Computed properties of Cs3TlPb4Br12 (Pm)

This crystal was modelled from CsPbBr3 (Pnma) by replacing 25% of the Cs by Tl in an ordered pattern.

Structure relaxed by PBE in the program Quantum ESPRESSO. Also run on that structure: the hybrid PBE0@PBE (GPAW). Relaxed separately: the machine-learned potential PET-OMAD-S.

Computing times, on virtual CPUs of a shared server
Method | k-points | One run
PBE (Quantum ESPRESSO) | 2×5×1 | 4.7 min on 8 CPUs
r2SCAN (VASP) | 2×5×1 | not given
PBE0@PBE (GPAW) | 1×3×1 | not given
PET-OMAD-S | n/a | under 1 s on 1 CPU
One run is the wall time to compute the 20-atom cell from scratch, at fixed geometry with those k-points, plus any analysis of its bands, orbitals and charges, which differs between methods.

The PBE0@PBE k-mesh misses a band edge, which was reached by a step of 0.21 eV along the PBE bands. Spin-orbit coupling is left out of the properties listed below, though the crystal holds Pb and Tl. The formation energy's elemental references include the Br2 molecule.

The crystal is monoclinic (Pm). Its primitive cell in POSCAR format:
Cs3TlPb4Br12
1.0
10.0475 0 0.0336
0 4.6196 0
0.0571 0 16.9378
Br Tl Cs Pb
12 1 3 4
Direct
0.5059 0.25 0.6116
0.1808 0.75 0.7117
0.6668 0.25 0.996
0.151 0.25 0.4964
0.8329 0.75 0.5154
0.9765 0.75 0.1068
0.2993 0.25 0.2102
0.7209 0.75 0.778
0.0309 0.25 0.8861
0.4782 0.75 0.3955
0.3398 0.75 0.9952
0.797 0.25 0.2934
0.9352 0.25 0.6811
0.4221 0.25 0.8229
0.5864 0.75 0.1744
0.0789 0.75 0.3258
0.8395 0.75 0.9331
0.1683 0.25 0.0588
0.6693 0.25 0.4489
0.3203 0.75 0.5587

Band gap (eV): PBE gives 2.82, PBE0@PBE gives 4.37
Formation energy (eV/atom): PBE gives −1.317, PET-OMAD-S gives −1.303
Volume per atom (Å³): PBE gives 39.31, PET-OMAD-S gives 35.61
Bulk modulus (GPa): PET-OMAD-S gives 15

In PBE the gap is indirect; the valence edge is mainly Br p; the conduction edge is mainly Pb p.

At 0 K, PET-OMAD-S finds no imaginary vibration in a supercell of 40 atoms.